Relaxed structures: BaTiO3

Films of BaTiO3 were cut with (001), (010) or (110) faces. Each has the bulk's composition, and bare surfaces. Indices refer to the conventional cell of the ordered crystal (C2/c). The in-plane lattice was held at the bulk's, and all atoms relaxed.

BaTiO3 (C2/c), relaxed in HSE06:
{"group": "C2/c", "cell": {"a": 11.032, "b": 10.892, "c": 6.122, "beta": 103.24}, "sites": [["Ba", "4e", 0, 0.0987, 0.75], ["Ba", "4e", 0, 0.3176, 0.25], ["O", "8f", 0.1261, 0.1078, 0.1724], ["O", "8f", 0.1329, 0.2784, 0.665], ["O", "8f", 0.1603, 0.4795, 0.013], ["Ti", "8f", 0.2104, 0.4135, 0.7598]]}

BaTiO3 (C2/c), relaxed in PBEsol:
{"group": "C2/c", "cell": {"a": 10.909, "b": 10.777, "c": 6.099, "beta": 103.14}, "sites": [["Ba", "4e", 0, 0.0968, 0.75], ["Ba", "4e", 0, 0.3191, 0.25], ["O", "8f", 0.1244, 0.1096, 0.1706], ["O", "8f", 0.1326, 0.2756, 0.6613], ["O", "8f", 0.1583, 0.477, 0.0179], ["Ti", "8f", 0.2097, 0.4128, 0.7622]]}

BaTiO3 (C2/c), relaxed in r2SCAN:
{"group": "C2/c", "cell": {"a": 10.982, "b": 10.933, "c": 6.082, "beta": 102.34}, "sites": [["Ba", "4e", 0, 0.098, 0.75], ["Ba", "4e", 0, 0.3197, 0.25], ["O", "8f", 0.1254, 0.1085, 0.1736], ["O", "8f", 0.1335, 0.2776, 0.6651], ["O", "8f", 0.1589, 0.4768, 0.0207], ["Ti", "8f", 0.2102, 0.4129, 0.7633]]}

BaTiO3 (C2/c), relaxed in r2SCAN+D3(BJ)-ATM:
{"group": "C2/c", "cell": {"a": 10.949, "b": 10.893, "c": 6.054, "beta": 102.1}, "sites": [["Ba", "4e", 0, 0.0975, 0.75], ["Ba", "4e", 0, 0.3203, 0.25], ["O", "8f", 0.1252, 0.1089, 0.1739], ["O", "8f", 0.1339, 0.2767, 0.6649], ["O", "8f", 0.1583, 0.4761, 0.0225], ["Ti", "8f", 0.2102, 0.4125, 0.764]]}

The (001) surface of BaTiO3 (C2/c), 11.9 Å film, relaxed in HSE06:
40
Lattice="7.753 -0.0043 0 -0.0983 7.7524 0 0 0 24.6668" pbc="T T F"
O 5.562 3.387 7.045
O 0.869 5.837 6.993
Ba 7.675 1.708 7.429
O 2.615 3.152 7.504
Ti 4.351 2.499 7.928
Ba 6.21 5.646 7.863
O 5.099 0.863 7.953
Ti 1.624 4.719 8.073
O 0.229 3.817 8.688
O 0.425 0.422 9.667
O 4.425 2.995 9.734
O 2.101 5.622 9.651
O 5.702 5.573 10.369
Ba 5.547 0.473 10.619
Ti 1.446 7.112 10.584
Ba 1.646 2.939 10.92
O 2.863 0.412 11.13
Ti 5.261 4.019 11.062
O 6.628 2.983 11.531
O 0.685 6.648 12.219
O 3.976 4.058 12.448
O 5.786 7.719 13.136
O 1.897 2.542 13.537
Ti 7.153 6.682 13.605
Ba 3.113 0.014 13.747
Ba 6.966 2.476 14.048
Ti 3.215 3.594 14.083
O 6.712 5.128 14.298
O 0.236 7.711 14.933
O 4.334 2.531 15
O 2.56 5.084 15.016
O 4.432 6.889 15.978
Ti 3.037 5.986 16.594
Ti 0.408 0.454 16.739
O 7.413 2.086 16.714
Ba 6.204 5.056 16.804
Ba 4.838 1.241 17.238
O 2.046 7.554 17.163
O 6.852 7.314 17.622
O 3.792 4.868 17.674

The (001) surface of BaTiO3 (C2/c), 11.9 Å film, relaxed in PBEsol:
40
Lattice="7.6673 0 0 -0.093 7.6668 0 0 0 24.6668" pbc="T T F"
O 5.505 3.317 7.017
O 0.81 5.828 7.051
Ba 7.616 1.669 7.446
O 2.538 3.077 7.504
Ti 4.293 2.438 7.921
Ba 6.087 5.575 7.889
O 5.059 0.8 7.979
Ti 1.586 4.669 8.096
O 0.179 3.78 8.72
O 0.449 0.475 9.692
O 4.401 2.985 9.712
O 2.119 5.538 9.673
O 5.691 5.555 10.396
Ba 5.525 0.505 10.627
Ti 1.46 7.038 10.597
Ba 1.636 2.902 10.916
Ti 5.222 3.99 11.066
O 2.875 0.427 11.152
O 6.587 2.937 11.535
O 0.697 6.579 12.232
O 3.918 4.011 12.435
O 5.696 7.653 13.132
O 1.834 2.497 13.515
Ti 7.061 6.6 13.601
Ba 3.072 0.022 13.751
Ba 6.851 2.418 14.04
Ti 3.155 3.552 14.07
O 6.592 5.035 14.271
O 4.26 2.449 14.975
O 2.496 5.052 14.994
O 0.215 7.605 14.955
O 4.437 6.81 15.947
Ti 3.029 5.921 16.57
Ti 0.416 0.485 16.746
O 7.316 2.123 16.688
Ba 6.196 5.015 16.777
Ba 4.76 1.254 17.221
O 2.077 7.513 17.163
O 3.806 4.762 17.616
O 6.778 7.273 17.65

The (001) surface of BaTiO3 (C2/c), 11.9 Å film, relaxed in r2SCAN:
40
Lattice="7.7476 0.0299 0 -0.064 7.7474 0 0 0 24.6668" pbc="T T F"
O 5.555 3.413 7.018
O 0.837 5.901 7.008
Ba 7.697 1.74 7.416
O 2.587 3.162 7.49
Ti 4.342 2.524 7.914
Ba 6.156 5.701 7.867
O 5.093 0.875 7.95
Ti 1.606 4.748 8.067
O 0.205 3.849 8.695
O 2.149 5.628 9.641
O 0.43 0.458 9.668
O 4.433 3.05 9.718
O 5.731 5.63 10.398
Ba 5.561 0.536 10.623
Ti 1.493 7.126 10.578
Ba 1.653 2.972 10.914
O 2.877 0.441 11.127
Ti 5.27 4.062 11.068
O 6.641 3.008 11.524
O 0.734 6.639 12.215
O 3.971 4.081 12.452
O 5.811 7.742 13.142
O 1.892 2.531 13.54
Ti 7.182 6.688 13.599
Ba 3.052 7.748 13.753
Ba 6.956 2.466 14.044
Ti 3.212 3.594 14.089
O 6.722 5.12 14.268
O 0.272 7.67 14.948
O 4.339 2.515 14.999
O 2.556 5.092 15.026
O 4.499 6.871 15.972
Ti 3.099 5.972 16.6
O 7.423 2.127 16.716
Ti 0.427 0.449 16.753
Ba 6.297 5.049 16.8
O 2.118 7.558 17.177
Ba 4.82 1.263 17.25
O 6.898 7.337 17.649
O 3.868 4.819 17.659

The (001) surface of BaTiO3 (C2/c), 11.9 Å film, relaxed in r2SCAN+D3(BJ)-ATM:
40
Lattice="7.7224 0.0271 0 -0.0665 7.7221 0 0 0 24.6668" pbc="T T F"
O 5.526 3.402 7.018
O 0.815 5.911 7.028
Ba 7.676 1.733 7.426
O 2.559 3.155 7.495
Ti 4.315 2.518 7.919
Ba 6.106 5.693 7.883
O 5.062 0.868 7.961
Ti 1.587 4.747 8.074
O 0.188 3.852 8.709
O 2.156 5.617 9.641
O 0.429 0.47 9.679
O 4.415 3.059 9.718
O 5.717 5.628 10.418
Ba 5.542 0.55 10.628
Ti 1.492 7.109 10.58
Ba 1.642 2.977 10.92
O 2.874 0.452 11.13
Ti 5.249 4.06 11.077
O 6.616 3 11.529
O 0.744 6.604 12.214
O 3.942 4.079 12.452
O 5.793 7.71 13.138
O 1.878 2.509 13.537
Ti 7.159 6.65 13.589
Ba 3.044 7.706 13.747
Ba 6.933 2.438 14.039
Ti 3.194 3.574 14.087
O 6.691 5.082 14.249
O 0.271 7.624 14.948
O 4.323 2.492 14.988
O 2.53 5.067 15.026
O 4.498 6.831 15.958
Ti 3.099 5.936 16.593
Ti 0.438 0.443 16.748
O 7.413 2.121 16.705
Ba 6.302 5.018 16.784
Ba 4.799 1.256 17.241
O 2.127 7.529 17.171
O 3.871 4.772 17.639
O 6.882 7.309 17.649

The (010) surface of BaTiO3 (C2/c), 10.8 Å film, relaxed in HSE06:
40
Lattice="6.1257 -0.0142 0 -2.5162 10.7453 0 0 0 23.2246" pbc="T T F"
O 0.499 1.505 6.579
O 0.048 9.233 6.579
Ba 4.594 -0.011 7.09
Ba 3.336 5.362 7.778
O 1.223 3.959 7.932
O -0.676 6.779 7.932
Ti 1.095 2.202 8.019
Ti -0.548 8.536 8.019
O 2.863 1.596 8.587
O 3.809 9.128 8.587
O -0.275 1.672 9.253
O 0.822 9.066 9.253
Ti 4.144 2.233 9.816
Ti 2.528 8.491 9.816
O 4.109 4.022 9.884
O 2.563 6.702 9.884
Ba 0.273 5.369 9.952
Ba 1.531 -0.004 10.972
O 3.698 1.49 11.318
O 2.974 9.234 11.318
O 1.169 3.868 11.906
O -0.622 6.87 11.906
Ba 3.336 5.362 12.253
Ba 4.594 -0.011 13.272
O 0.758 1.337 13.34
O -0.211 9.402 13.34
Ti 0.724 3.125 13.408
Ti -0.177 7.613 13.408
O 5.143 3.687 13.971
O 1.529 7.038 13.971
O 2.005 3.763 14.638
O -1.458 6.976 14.638
Ti 3.773 3.156 15.206
Ti 2.9 7.568 15.206
O 3.645 1.399 15.292
O 3.027 9.325 15.292
Ba 1.531 -0.004 15.447
Ba 0.273 5.369 16.135
O 4.369 3.854 16.645
O 2.303 6.871 16.645

The (010) surface of BaTiO3 (C2/c), 10.8 Å film, relaxed in PBEsol:
40
Lattice="6.0988 0.0001 0 -2.4797 10.6232 0 0 0 23.2246" pbc="T T F"
O 0.488 1.466 6.618
O 0.082 9.157 6.618
Ba 4.574 0 7.159
Ba 3.334 5.312 7.81
O 1.228 3.929 7.949
O -0.658 6.695 7.949
Ti 1.101 2.165 8.062
Ti -0.531 8.458 8.062
O 2.865 1.556 8.623
O 3.803 9.067 8.623
O -0.259 1.629 9.304
O 0.829 8.994 9.304
Ti 4.133 2.218 9.852
O 4.099 4.014 9.904
O 2.569 6.609 9.904
Ti 2.536 8.406 9.852
Ba 0.285 5.312 9.953
Ba 1.525 0 10.975
O 3.664 1.498 11.368
O 3.004 9.126 11.368
O 1.195 3.814 11.857
O -0.625 6.809 11.857
Ba 3.334 5.312 12.249
Ba 4.574 0 13.272
O 0.76 1.297 13.321
O -0.19 9.326 13.321
Ti 0.726 3.094 13.373
Ti -0.157 7.529 13.373
O 5.118 3.683 13.921
O 1.55 6.941 13.921
O 1.994 3.756 14.602
O -1.424 6.867 14.602
Ti 3.758 3.147 15.163
Ti 2.911 7.477 15.163
O 3.631 1.383 15.275
O 3.038 9.24 15.275
Ba 1.525 0 15.415
Ba 0.285 5.312 16.066
O 4.371 3.846 16.607
O 2.298 6.778 16.607

The (010) surface of BaTiO3 (C2/c), 10.8 Å film, relaxed in r2SCAN:
40
Lattice="6.0817 0.0365 0 -2.4093 10.7137 0 0 0 23.2246" pbc="T T F"
O 0.517 1.497 6.559
O 0.115 9.235 6.559
Ba 4.561 0.027 7.068
Ba 3.357 5.384 7.735
O 1.232 3.969 7.899
O -0.601 6.763 7.899
Ti 1.116 2.204 8.007
Ti -0.484 8.528 8.007
O 2.881 1.602 8.576
O 3.833 9.166 8.576
O -0.226 1.653 9.268
O 0.858 9.079 9.268
Ti 4.142 2.268 9.82
Ti 2.571 8.5 9.82
O 4.1 4.064 9.869
Ba 0.316 5.366 9.944
O 2.613 6.705 9.869
Ba 1.52 0.009 10.956
O 3.685 1.541 11.338
O 3.028 9.228 11.338
O 1.192 3.853 11.886
O -0.56 6.879 11.886
Ba 3.357 5.384 12.269
Ba 4.561 0.027 13.281
O 0.777 1.33 13.356
Ti 0.735 3.125 13.404
Ti -0.103 7.607 13.404
O -0.146 9.402 13.356
O 5.104 3.741 13.956
O 1.61 7.028 13.956
O 1.996 3.791 14.648
O -1.365 6.941 14.648
Ti 3.761 3.19 15.218
Ti 2.952 7.579 15.218
O 3.645 1.424 15.325
O 3.069 9.344 15.325
Ba 1.52 0.009 15.49
Ba 0.316 5.366 16.156
O 4.36 3.897 16.665
O 2.353 6.872 16.665

The (010) surface of BaTiO3 (C2/c), 10.8 Å film, relaxed in r2SCAN+D3(BJ)-ATM:
40
Lattice="6.0537 0.0476 0 -2.3785 10.6872 0 0 0 23.2246" pbc="T T F"
O 0.52 1.491 6.567
O 0.128 9.22 6.567
Ba 4.54 0.036 7.075
Ba 3.351 5.379 7.732
O 1.23 3.964 7.9
O -0.582 6.747 7.9
Ti 1.116 2.2 8.015
Ti -0.468 8.511 8.015
O 2.875 1.598 8.587
O 3.827 9.161 8.587
O -0.215 1.645 9.282
O 0.863 9.066 9.282
Ti 4.129 2.273 9.832
Ti 2.573 8.486 9.832
O 4.085 4.067 9.87
Ba 0.324 5.356 9.945
O 2.618 6.692 9.87
Ba 1.513 0.012 10.958
O 3.67 1.554 11.352
O 3.033 9.204 11.352
O 1.195 3.837 11.873
O -0.547 6.874 11.873
Ba 3.351 5.379 12.267
Ba 4.54 0.036 13.279
O 0.78 1.325 13.355
Ti 0.736 3.118 13.393
Ti -0.087 7.593 13.393
O -0.132 9.386 13.355
O 5.079 3.747 13.942
O 1.623 7.012 13.942
O 1.989 3.794 14.638
O -1.341 6.917 14.638
Ti 3.748 3.192 15.21
Ti 2.954 7.567 15.21
O 3.634 1.427 15.325
O 3.068 9.332 15.325
Ba 1.513 0.012 15.493
Ba 0.324 5.356 16.15
O 4.344 3.9 16.657
O 2.358 6.858 16.657

The (110) surface of BaTiO3 (C2/c), 15.1 Å film, relaxed in HSE06:
40
Lattice="6.1258 -0.01 0 -1.2582 7.65 0 0 0 27.9069" pbc="T T F"
O 0.87 5.979 6.576
Ba 1.469 0.692 7.077
O 0.584 3.145 7.386
Ti 0.978 4.823 7.833
O 5.43 0.035 8.174
O 2.651 5.009 8.766
Ba 4.763 2.458 9.034
O -0.412 5.227 9.095
Ti 4.071 6.187 9.136
O 2.366 1.263 9.432
O 3.714 6.626 10.787
Ti 2.009 1.667 11.089
O 0.324 2.546 11.262
Ba 1.478 5.367 11.423
O 3.437 2.808 11.555
O 1.985 0.244 12.135
Ti 5.08 2.987 12.501
O -0.673 4.634 12.917
Ba 4.571 7.008 13.169
O 5.061 1.9 13.893
O 2.298 5.957 14.014
Ba 2.787 0.848 14.738
O 1.905 3.233 14.99
Ti 2.278 4.869 15.406
O -0.752 7.622 15.772
O 3.921 5.048 16.352
Ba -0.246 2.499 16.483
O 0.909 5.32 16.645
Ti -0.777 6.2 16.818
O 3.644 1.23 17.119
O 4.992 6.594 18.475
Ti 3.287 1.669 18.771
O 1.644 2.639 18.812
Ba 2.595 5.399 18.873
O 4.707 2.847 19.14
O 3.187 0.171 19.733
Ti 0.254 3.043 20.074
O 0.648 4.721 20.521
Ba -0.237 7.175 20.83
O 0.362 1.887 21.331

The (110) surface of BaTiO3 (C2/c), 15.1 Å film, relaxed in PBEsol:
40
Lattice="6.0988 0.0001 0 -1.2398 7.5664 0 0 0 27.9069" pbc="T T F"
O 0.909 5.894 6.642
Ba 1.47 0.663 7.137
O 0.571 3.073 7.453
Ti 1.014 4.741 7.915
O 5.408 0.043 8.202
O 2.706 4.886 8.825
Ba 4.732 2.442 9.083
O -0.356 5.164 9.19
Ti 4.087 6.115 9.186
O 2.371 1.231 9.458
O 3.687 6.59 10.826
Ti 1.991 1.648 11.116
O 0.292 2.504 11.282
Ba 1.5 5.28 11.455
O 3.388 2.83 11.577
O 1.989 0.218 12.165
Ti 5.035 2.986 12.523
O -0.643 4.619 12.948
Ba 4.563 6.981 13.168
O 5.011 1.902 13.926
O 2.328 5.883 13.981
Ba 2.776 0.804 14.739
O 1.883 3.165 14.959
Ti 2.304 4.798 15.384
O 0.491 0 15.742
O 3.951 4.955 16.33
Ba -0.26 2.504 16.452
O 0.948 5.281 16.624
Ti -0.751 6.136 16.791
O 3.652 1.195 17.08
O 4.968 6.554 18.449
Ti 3.252 1.67 18.721
O 1.596 2.62 18.717
Ba 2.607 5.343 18.824
O 4.633 2.898 19.081
O 3.171 0.175 19.705
Ti 0.226 3.044 19.992
O 0.669 4.712 20.454
Ba -0.23 7.122 20.77
O 0.331 1.891 21.265

The (110) surface of BaTiO3 (C2/c), 15.1 Å film, relaxed in r2SCAN:
40
Lattice="6.0817 0.0256 0 -1.2046 7.6535 0 0 0 27.9069" pbc="T T F"
O 0.981 5.943 6.557
Ba 1.535 0.66 7.066
O 0.652 3.116 7.39
Ti 1.082 4.794 7.834
O 5.402 0.05 8.111
O 2.772 4.95 8.753
Ba 4.753 2.499 9.024
O -0.285 5.243 9.113
Ti 4.133 6.215 9.107
O 2.374 1.246 9.441
O 3.741 6.693 10.75
Ti 2.014 1.673 11.101
O 0.312 2.528 11.268
Ba 1.541 5.344 11.42
O 3.395 2.892 11.544
O 2.03 0.251 12.163
Ti 5.035 3.052 12.51
O -0.637 4.668 12.922
Ba 4.577 7.098 13.13
O 5.005 1.966 13.913
O 2.346 5.944 13.994
Ba 2.774 0.812 14.777
O 1.906 3.217 14.985
Ti 2.316 4.858 15.397
O -0.761 7.634 15.744
O 3.955 5.019 16.363
Ba -0.272 2.541 16.487
O 0.957 5.357 16.639
Ti -0.745 6.212 16.806
O 3.61 1.218 17.157
O 4.977 6.664 18.466
Ti 3.218 1.696 18.799
O 1.554 2.641 18.794
Ba 2.598 5.411 18.883
O 4.579 2.961 19.154
O 3.154 0.207 19.796
Ti 0.187 3.091 20.073
O 0.617 4.769 20.517
Ba -0.266 7.224 20.841
O 0.288 1.941 21.35

The (110) surface of BaTiO3 (C2/c), 15.1 Å film, relaxed in r2SCAN+D3(BJ)-ATM:
40
Lattice="6.054 0.0333 0 -1.1894 7.6302 0 0 0 27.9069" pbc="T T F"
O 1.018 5.919 6.568
Ba 1.556 0.656 7.075
O 0.67 3.101 7.404
Ti 1.112 4.774 7.848
O 5.386 0.055 8.104
O 2.803 4.917 8.764
Ba 4.743 2.498 9.035
O -0.245 5.236 9.131
Ti 4.143 6.205 9.112
O 2.372 1.239 9.454
O 3.739 6.698 10.746
Ti 2.014 1.671 11.112
O 0.312 2.518 11.281
Ba 1.553 5.327 11.427
O 3.38 2.907 11.548
O 2.039 0.252 12.176
Ti 5.013 3.063 12.521
O -0.623 4.668 12.933
Ba 4.565 7.103 13.122
O 4.975 1.977 13.922
O 2.353 5.92 13.985
Ba 2.763 0.794 14.785
O 1.896 3.196 14.974
Ti 2.315 4.834 15.386
O -0.766 7.612 15.731
O 3.948 4.991 16.359
Ba -0.28 2.537 16.48
O 0.962 5.346 16.626
Ti -0.74 6.193 16.795
O 3.589 1.199 17.16
O 4.955 6.658 18.453
Ti 3.185 1.692 18.795
O 1.519 2.628 18.775
Ba 2.584 5.399 18.872
O 4.525 2.98 19.143
O 3.131 0.212 19.803
Ti 0.161 3.09 20.058
O 0.603 4.763 20.503
Ba -0.283 7.208 20.832
O 0.255 1.945 21.338
